Relaxed structures: Ca2FeN2

In Ca2FeN2, every Fe atom was replaced by Ni or Sn. Each began in the structure of Ca2FeN2, and the atoms and the lattice relaxed within its symmetry.

Ca2FeN2 (C2/m), spin-polarized, not the ground state, relaxed in PBEsol:
{"group": "C2/m", "cell": {"a": 10.681, "b": 4.908, "c": 6.566, "beta": 121.07}, "sites": [["Ca", "4i", 0.0387, 0, 0.2744], ["Ca", "4i", 0.1809, 0.5, 0.1068], ["Fe", "4i", 0.1269, 0.5, 0.6288], ["N", "4i", 0.0187, 0.5, 0.3018], ["N", "4i", 0.1908, 0, 0.1201]]}

Ca2FeN2 (C2/m), spin-polarized, not the ground state, relaxed in r2SCAN:
{"group": "C2/m", "cell": {"a": 10.798, "b": 4.938, "c": 6.664, "beta": 121.19}, "sites": [["Ca", "4i", 0.0395, 0, 0.2724], ["Ca", "4i", 0.1807, 0.5, 0.1024], ["Fe", "4i", 0.126, 0.5, 0.6282], ["N", "4i", 0.0197, 0.5, 0.3032], ["N", "4i", 0.1912, 0, 0.1209]]}

Ca2FeN2 (C2/m), spin-polarized, not the ground state, relaxed in HSE06 (doubtful):
{"group": "C2/m", "cell": {"a": 10.838, "b": 4.954, "c": 6.758, "beta": 120.03}, "sites": [["Ca", "4i", 0.0357, 0, 0.2622], ["Ca", "4i", 0.176, 0.5, 0.0904], ["Fe", "4i", 0.1329, 0.5, 0.6231], ["N", "4i", 0.017, 0.5, 0.2993], ["N", "4i", 0.1893, 0, 0.1148]]}

Ca2NiN2 (C2/m), relaxed in PBEsol:
{"group": "C2/m", "cell": {"a": 10.596, "b": 4.895, "c": 6.72, "beta": 122.61}, "sites": [["Ca", "4i", 0.0455, 0, 0.2715], ["Ca", "4i", 0.1803, 0.5, 0.0939], ["N", "4i", 0.028, 0.5, 0.3071], ["N", "4i", 0.1854, 0, 0.1037], ["Ni", "4i", 0.1251, 0.5, 0.627]]}

Ca2NiN2 (C2/m), relaxed in HSE06:
{"group": "C2/m", "cell": {"a": 10.821, "b": 4.882, "c": 6.929, "beta": 123.65}, "sites": [["Ca", "4i", 0.0493, 0, 0.2697], ["Ca", "4i", 0.1818, 0.5, 0.0848], ["N", "4i", 0.0279, 0.5, 0.316], ["N", "4i", 0.1853, 0, 0.1056], ["Ni", "4i", 0.1229, 0.5, 0.6268]]}

Ca2SnN2 (C2/m), unstable to distortion according to a learned potential, relaxed in r2SCAN:
{"group": "C2/m", "cell": {"a": 10.704, "b": 4.981, "c": 6.721, "beta": 111.16}, "sites": [["Ca", "4i", 0.0075, 0, 0.2433], ["Ca", "4i", 0.166, 0.5, 0.0829], ["N", "4i", 0.0033, 0.5, 0.7216], ["N", "4i", 0.1724, 0, 0.0943], ["Sn", "4i", 0.1667, 0.5, 0.5919]]}

Ca2SnN2 (C2/m), unstable to distortion according to a learned potential, relaxed in HSE06:
{"group": "C2/m", "cell": {"a": 10.64, "b": 4.98, "c": 6.709, "beta": 111.02}, "sites": [["Ca", "4i", 0.007, 0, 0.2427], ["Ca", "4i", 0.1656, 0.5, 0.0818], ["N", "4i", 0.003, 0.5, 0.7193], ["N", "4i", 0.1734, 0, 0.0972], ["Sn", "4i", 0.1674, 0.5, 0.5896]]}

Ca2SnN2 (C2/m), held on the lattice of Ca2FeN2, relaxed in PBEsol:
{"group": "C2/m", "cell": {"a": 10.681, "b": 4.908, "c": 6.566, "beta": 121.07}, "sites": [["Ca", "4i", 0.0256, 0, 0.2652], ["Ca", "4i", 0.176, 0.5, 0.1019], ["N", "4i", 0.0047, 0.5, 0.7345], ["N", "4i", 0.1636, 0, 0.0741], ["Sn", "4i", 0.1621, 0.5, 0.6019]]}

Ca2SnN2 (C2/m), held on the lattice of Ca2FeN2, relaxed in r2SCAN:
{"group": "C2/m", "cell": {"a": 10.798, "b": 4.938, "c": 6.664, "beta": 121.2}, "sites": [["Ca", "4i", 0.0248, 0, 0.2622], ["Ca", "4i", 0.1759, 0.5, 0.0994], ["N", "4i", 0.0059, 0.5, 0.7308], ["N", "4i", 0.1651, 0, 0.0779], ["Sn", "4i", 0.162, 0.5, 0.6002]]}

Ca2SnN2 (C2/m), held on the lattice of Ca2FeN2, relaxed in HSE06:
{"group": "C2/m", "cell": {"a": 10.839, "b": 4.952, "c": 6.76, "beta": 120.05}, "sites": [["Ca", "4i", 0.0212, 0, 0.2557], ["Ca", "4i", 0.1742, 0.5, 0.0926], ["N", "4i", 0.0052, 0.5, 0.7253], ["N", "4i", 0.1676, 0, 0.0846], ["Sn", "4i", 0.1619, 0.5, 0.5984]]}
